Relaxed structures: CaGe2O5

In CaGe2O5, one Ca atom in 4 was replaced by K, V or Sn. All runs used one cell of 32 atoms, in which the atoms and the lattice relaxed.

K substituting for Ca in CaGe2O5 (C2/c), 1 in 4, spin-polarized, relaxed in HSE06:
32
Lattice="6.6633 0 -0.1054 -0.4732 -4.4058 -6.4058 -0.4732 4.4058 -6.4058" pbc="T T T"
Ge 5.678 -0.038 -12.792
O 4.938 -0.603 -11.272
O 2.454 -0.474 -10.224
Ge 4.257 0.007 -9.679
O 4.549 -1.818 -9.159
O -0.657 0.691 -9.152
O 1.336 2.625 -9.025
Ge 3.573 -2.753 -8.073
O 3.573 0.562 -8.073
Ca 3.573 2.838 -8.073
K 0.241 -1.433 -8.02
Ge 0.241 1.669 -8.02
O 4.516 -3.927 -7.162
O 5.81 2.625 -7.122
O 2.598 -1.818 -6.987
O 1.14 0.691 -6.889
Ge 2.889 0.007 -6.468
O 4.692 -0.474 -5.922
O 1.291 3.886 -5.919
O 3.294 1.805 -5.799
O -0.112 -2.698 -5.67
Ge 5.465 -1.65 -4.88
O 2.208 -0.603 -4.875
Ca 5.516 1.525 -4.924
Ge 2.155 2.756 -4.861
Ca 2.104 -2.881 -4.817
O 1.068 1.708 -3.966
O 4.325 -2.601 -3.941
O 6.328 -0.519 -3.821
Ge 1.468 -0.038 -3.355
O 3.103 0.479 -2.579
O 0.715 0.456 -1.615

K substituting for Ca in CaGe2O5 (C2/c), 1 in 4, spin-polarized, relaxed in PBEsol:
32
Lattice="6.6336 0 -0.0589 -0.5156 -4.4216 -6.3836 -0.5156 4.4216 -6.3836" pbc="T T T"
Ge 5.604 -0.021 -12.794
O 4.87 -0.618 -11.231
O 2.363 -0.476 -10.136
Ge 4.181 0.005 -9.636
O -0.688 0.683 -9.165
O 4.497 -1.815 -9.103
O 1.303 2.619 -8.968
Ge 3.501 -2.757 -8.016
K 0.185 -1.44 -7.987
O 3.501 0.59 -8.016
Ge 0.185 1.661 -7.987
Ca 3.501 2.88 -8.016
O 5.7 2.619 -7.064
O 4.378 -3.938 -7.023
O 2.506 -1.815 -6.93
O 1.058 0.683 -6.809
Ge 2.822 0.005 -6.396
O 4.64 -0.476 -5.897
O 1.29 3.894 -5.906
O 3.269 1.799 -5.751
O -0.115 -2.699 -5.666
Ca 5.469 1.517 -4.869
Ca 2.05 -2.905 -4.78
Ge 5.407 -1.668 -4.834
O 2.133 -0.618 -4.802
Ge 2.112 2.753 -4.815
O 4.25 -2.622 -3.898
O 1 1.722 -3.925
O 6.229 -0.527 -3.743
Ge 1.399 -0.021 -3.239
O 3.141 0.483 -2.626
O 0.7 0.503 -1.603

K substituting for Ca in CaGe2O5 (C2/c), 1 in 4, spin-polarized, relaxed in r2SCAN:
32
Lattice="6.6274 0 -0.0686 -0.5059 -4.4132 -6.3979 -0.5059 4.4132 -6.3979" pbc="T T T"
Ge 5.599 -0.036 -12.761
O 4.849 -0.608 -11.243
O 2.368 -0.484 -10.164
Ge 4.184 0.008 -9.646
O -0.68 0.691 -9.173
O 4.489 -1.817 -9.129
O 1.292 2.628 -8.995
Ge 3.51 -2.746 -8.04
K 0.196 -1.432 -8.006
O 3.51 0.574 -8.04
Ge 0.196 1.658 -8.006
Ca 3.51 2.857 -8.04
O 4.451 -3.922 -7.119
O 5.728 2.628 -7.086
O 2.53 -1.817 -6.951
O 1.072 0.691 -6.839
Ge 2.835 0.008 -6.434
O 4.651 -0.484 -5.917
O 1.279 3.887 -5.918
O 3.258 1.801 -5.768
O -0.124 -2.702 -5.668
Ge 5.406 -1.656 -4.852
Ca 5.47 1.519 -4.903
Ca 2.056 -2.894 -4.78
O 2.17 -0.608 -4.837
Ge 2.119 2.758 -4.831
O 4.267 -2.612 -3.915
O 1.022 1.711 -3.946
O 6.246 -0.527 -3.765
Ge 1.42 -0.036 -3.319
O 3.075 0.491 -2.563
O 0.702 0.47 -1.608

K substituting for Ca in CaGe2O5 (C2/c), 1 in 4, spin-polarized, relaxed in r2SCAN+D3(BJ)-ATM:
32
Lattice="6.601 0 -0.0603 -0.5118 -4.4059 -6.3871 -0.5118 4.4059 -6.3871" pbc="T T T"
Ge 5.563 -0.036 -12.734
O 4.817 -0.609 -11.219
O 2.341 -0.485 -10.133
Ge 4.157 0.008 -9.624
O -0.683 0.69 -9.166
O 4.466 -1.813 -9.107
O 1.28 2.625 -8.975
Ge 3.486 -2.74 -8.022
K 0.185 -1.426 -7.991
O 3.486 0.576 -8.022
Ge 0.185 1.654 -7.991
Ca 3.486 2.857 -8.022
O 4.419 -3.913 -7.092
O 5.692 2.625 -7.068
O 2.505 -1.813 -6.936
O 1.053 0.69 -6.817
Ge 2.815 0.008 -6.419
O 4.631 -0.485 -5.91
O 1.275 3.878 -5.915
O 3.242 1.796 -5.752
O -0.125 -2.698 -5.66
Ca 5.443 1.513 -4.889
Ca 2.041 -2.893 -4.767
Ge 5.379 -1.653 -4.838
O 2.155 -0.609 -4.825
Ge 2.105 2.753 -4.818
O 4.241 -2.61 -3.904
O 1.007 1.708 -3.936
O 6.209 -0.528 -3.741
Ge 1.408 -0.036 -3.309
O 3.064 0.493 -2.564
O 0.697 0.474 -1.604

V substituting for Ca in CaGe2O5 (C2/c), 1 in 4, spin-polarized, relaxed in HSE06:
32
Lattice="6.4711 0.1106 -0.04 -0.5942 -4.2716 -6.234 -0.446 4.5029 -6.407" pbc="T T T"
O 4.796 -0.294 -11.071
O 2.325 -0.154 -10.047
O 3.816 2.087 -10.038
Ge 4.087 0.255 -9.471
O 1.181 2.741 -8.992
O 4.417 -1.584 -8.87
O -0.585 0.44 -8.793
V -0.04 -1.555 -8.037
Ge 3.291 -2.519 -7.899
O 3.352 0.822 -7.896
Ge 0.174 1.763 -7.946
Ca 3.276 3.092 -7.813
O 5.511 2.948 -7.174
O 2.078 -1.483 -7.145
O 4.031 -3.484 -6.62
O 0.944 0.978 -6.593
Ge 2.658 0.185 -6.332
Ge 5.861 -4.128 -6.248
O 1.348 3.901 -6.003
O 4.42 -0.495 -5.926
O 3.219 1.879 -5.591
O -0.101 -2.566 -5.503
Ca 5.446 1.696 -4.993
Ca 2.146 -2.742 -4.859
O 2.029 -0.482 -4.755
Ge 2.089 2.91 -4.752
Ge 5.241 -1.429 -4.699
O 6.04 -0.194 -3.759
O 1.045 1.95 -3.715
Ge 1.342 0.057 -3.165
O 3.113 0.509 -2.62
O 0.642 0.676 -1.57

V substituting for Ca in CaGe2O5 (C2/c), 1 in 4, spin-polarized, relaxed in PBEsol:
32
Lattice="6.4342 0.1314 -0.0387 -0.6058 -4.2667 -6.2283 -0.4308 4.5353 -6.4292" pbc="T T T"
O 4.776 -0.272 -11.084
O 2.284 -0.092 -10.042
O 3.791 2.147 -10.033
Ge 4.062 0.299 -9.48
O 1.19 2.766 -9.031
O 4.414 -1.557 -8.879
O -0.548 0.407 -8.79
V -0.059 -1.54 -8.056
Ge 0.179 1.787 -7.964
Ge 3.257 -2.489 -7.905
O 3.324 0.892 -7.902
Ca 3.239 3.15 -7.805
O 1.998 -1.444 -7.193
O 5.46 3.011 -7.212
O 3.963 -3.446 -6.573
O 0.921 1.045 -6.548
Ge 2.637 0.214 -6.342
Ge 5.812 -4.096 -6.237
O 1.382 3.935 -6.067
O 4.416 -0.489 -5.991
O 3.232 1.901 -5.58
O -0.076 -2.568 -5.471
Ca 5.439 1.726 -5.025
Ca 2.151 -2.745 -4.87
O 2.023 -0.497 -4.771
Ge 2.079 2.944 -4.762
Ge 5.199 -1.4 -4.695
O 5.976 -0.131 -3.752
O 1.028 1.986 -3.697
Ge 1.335 0.062 -3.175
O 3.124 0.503 -2.644
O 0.633 0.732 -1.573

V substituting for Ca in CaGe2O5 (C2/c), 1 in 4, spin-polarized, relaxed in r2SCAN:
32
Lattice="6.4527 0.1179 -0.0306 -0.6064 -4.2668 -6.2241 -0.4492 4.5159 -6.4099" pbc="T T T"
O 4.76 -0.282 -11.062
O 2.29 -0.129 -10.019
O 3.784 2.112 -10.021
Ge 4.061 0.275 -9.459
O 1.176 2.755 -8.996
O 4.398 -1.57 -8.862
O -0.584 0.442 -8.804
V -0.057 -1.537 -8.018
Ge 0.165 1.773 -7.952
Ge 3.267 -2.509 -7.893
O 3.337 0.848 -7.881
Ca 3.246 3.119 -7.792
O 5.481 2.97 -7.175
O 2.047 -1.469 -7.144
O 3.994 -3.471 -6.596
O 0.922 0.994 -6.58
Ge 2.64 0.198 -6.324
Ge 5.831 -4.116 -6.228
O 1.351 3.91 -6.015
O 4.411 -0.487 -5.93
O 3.21 1.889 -5.575
O -0.103 -2.564 -5.483
Ca 5.434 1.703 -4.994
Ca 2.141 -2.741 -4.858
O 2.01 -0.482 -4.755
Ge 5.216 -1.415 -4.678
Ge 2.078 2.926 -4.741
O 6.004 -0.174 -3.728
O 1.03 1.963 -3.705
Ge 1.334 0.062 -3.162
O 3.113 0.511 -2.634
O 0.646 0.69 -1.563

V substituting for Ca in CaGe2O5 (C2/c), 1 in 4, spin-polarized, relaxed in r2SCAN+D3(BJ)-ATM:
32
Lattice="6.4297 0.1219 -0.0272 -0.6104 -4.2548 -6.2084 -0.4481 4.5136 -6.4012" pbc="T T T"
O 4.734 -0.272 -11.04
O 2.27 -0.115 -9.991
O 3.764 2.121 -9.998
Ge 4.041 0.286 -9.439
O 1.171 2.758 -8.984
O 4.376 -1.557 -8.844
O -0.582 0.446 -8.794
V -0.066 -1.523 -7.997
Ge 3.25 -2.496 -7.876
O 3.322 0.859 -7.862
Ge 0.162 1.776 -7.941
Ca 3.227 3.126 -7.772
O 5.455 2.978 -7.165
O 2.03 -1.457 -7.132
O 3.97 -3.454 -6.573
O 0.912 1 -6.563
Ge 2.628 0.204 -6.311
Ge 5.804 -4.101 -6.209
O 1.35 3.905 -6.012
O 4.399 -0.483 -5.924
O 3.201 1.89 -5.558
O -0.102 -2.56 -5.461
Ca 5.418 1.705 -4.987
Ca 2.134 -2.733 -4.849
Ge 5.193 -1.404 -4.661
O 1.999 -0.478 -4.746
Ge 2.069 2.927 -4.73
O 5.975 -0.163 -3.71
O 1.024 1.963 -3.695
Ge 1.328 0.066 -3.154
O 3.107 0.511 -2.634
O 0.645 0.694 -1.557

Sn substituting for Ca in CaGe2O5 (C2/c), 1 in 4, relaxed in HSE06:
32
Lattice="6.6284 0 -0.031 -0.5417 -4.4081 -6.3521 -0.5417 4.4081 -6.3521" pbc="T T T"
O 4.852 -0.608 -11.13
O 2.361 -0.503 -10.077
Ge 4.149 0.018 -9.565
O -0.715 0.715 -9.14
O 4.518 -1.809 -8.954
O 1.251 2.643 -8.883
Ge 3.466 -2.797 -7.96
O 3.466 0.572 -7.96
Ca 3.466 2.862 -7.96
Sn 0.151 -1.666 -7.944
Ge 0.151 1.638 -7.944
O 2.413 -1.809 -6.965
O 5.68 2.643 -7.036
O 4.299 -3.912 -6.899
O 1.017 0.715 -6.748
Ge 2.782 0.018 -6.354
Ge 6.069 4.374 -6.359
O 1.251 3.88 -5.856
O 4.57 -0.503 -5.842
O -0.171 -2.655 -5.696
O 3.221 1.789 -5.701
Ge 5.376 -1.635 -4.778
O 2.079 -0.608 -4.789
Ca 5.437 1.511 -4.83
Ge 2.097 2.773 -4.788
Ca 2.036 -2.897 -4.737
O 4.252 -2.619 -3.866
O 1.015 1.753 -3.84
O 6.222 -0.528 -3.711
Ge 1.404 -0.034 -3.208
O 3.174 0.497 -2.668
O 0.693 0.59 -1.592

Sn substituting for Ca in CaGe2O5 (C2/c), 1 in 4, relaxed in PBEsol:
32
Lattice="6.6053 0 -0.0177 -0.5526 -4.4168 -6.3558 -0.5526 4.4168 -6.3558" pbc="T T T"
O 4.814 -0.638 -11.126
O 2.305 -0.502 -10.04
Ge 4.114 0.017 -9.562
O -0.698 0.706 -9.184
O 4.508 -1.813 -8.952
O 1.255 2.642 -8.884
Ge 3.438 -2.803 -7.956
O 3.438 0.605 -7.956
Ca 3.438 2.886 -7.956
Sn 0.135 -1.624 -7.947
Ge 0.135 1.64 -7.947
O 2.367 -1.813 -6.96
O 5.62 2.642 -7.028
O 4.241 -3.925 -6.858
O 0.968 0.706 -6.71
Ge 6.037 4.384 -6.354
Ge 2.762 0.017 -6.35
O 4.57 -0.502 -5.871
O 1.264 3.895 -5.889
O -0.156 -2.657 -5.7
O 3.222 1.792 -5.699
Ge 5.348 -1.64 -4.769
O 2.061 -0.638 -4.785
Ca 5.413 1.499 -4.823
Ge 2.08 2.777 -4.787
Ca 2.015 -2.918 -4.733
O 4.206 -2.625 -3.857
O 0.978 1.76 -3.838
O 6.164 -0.522 -3.667
Ge 1.391 -0.033 -3.202
O 3.186 0.492 -2.698
O 0.688 0.609 -1.591

Sn substituting for Ca in CaGe2O5 (C2/c), 1 in 4, relaxed in r2SCAN:
32
Lattice="6.6042 0 -0.0138 -0.5562 -4.4126 -6.3506 -0.5562 4.4126 -6.3506" pbc="T T T"
O 4.81 -0.619 -11.112
O 2.317 -0.509 -10.05
Ge 4.11 0.018 -9.551
O -0.722 0.729 -9.165
O 4.492 -1.811 -8.937
O 1.236 2.648 -8.871
Ge 3.432 -2.8 -7.947
Sn 0.13 -1.656 -7.94
O 3.432 0.581 -7.947
Ge 0.13 1.639 -7.94
Ca 3.432 2.876 -7.947
O 2.373 -1.811 -6.957
O 5.629 2.648 -7.023
O 4.251 -3.912 -6.864
O 0.982 0.729 -6.715
Ge 2.755 0.018 -6.343
Ge 6.031 4.378 -6.342
O 1.247 3.88 -5.87
O 4.548 -0.509 -5.844
O -0.176 -2.658 -5.696
O 3.208 1.787 -5.688
Ge 5.342 -1.638 -4.761
O 2.055 -0.619 -4.782
Ca 5.412 1.501 -4.818
Ge 2.079 2.775 -4.782
Ca 2.009 -2.912 -4.725
O 4.213 -2.626 -3.855
O 0.993 1.755 -3.834
O 6.174 -0.533 -3.673
Ge 1.39 -0.035 -3.201
O 3.17 0.5 -2.679
O 0.686 0.599 -1.589

Sn substituting for Ca in CaGe2O5 (C2/c), 1 in 4, relaxed in r2SCAN+D3(BJ)-ATM:
32
Lattice="6.5792 0 -0.0076 -0.56 -4.4043 -6.3398 -0.56 4.4043 -6.3398" pbc="T T T"
O 4.783 -0.622 -11.088
O 2.294 -0.511 -10.023
Ge 4.086 0.017 -9.531
O -0.722 0.731 -9.16
O 4.472 -1.806 -8.917
O 1.227 2.644 -8.852
Ge 3.412 -2.795 -7.929
Sn 0.122 -1.647 -7.926
O 3.412 0.583 -7.929
Ge 0.122 1.634 -7.926
Ca 3.412 2.875 -7.929
O 5.597 2.644 -7.007
O 2.352 -1.806 -6.942
O 4.223 -3.903 -6.839
O 0.966 0.731 -6.692
Ge 2.738 0.017 -6.328
Ge 6.003 4.369 -6.326
O 1.243 3.871 -5.868
O 4.53 -0.511 -5.836
O -0.177 -2.653 -5.687
O 3.196 1.782 -5.674
O 2.041 -0.622 -4.771
Ca 5.389 1.494 -4.806
Ge 2.067 2.769 -4.772
Ca 1.995 -2.911 -4.713
Ge 5.317 -1.635 -4.747
O 4.188 -2.623 -3.845
O 0.981 1.751 -3.825
O 6.141 -0.533 -3.651
Ge 1.381 -0.035 -3.193
O 3.161 0.502 -2.68
O 0.682 0.601 -1.586
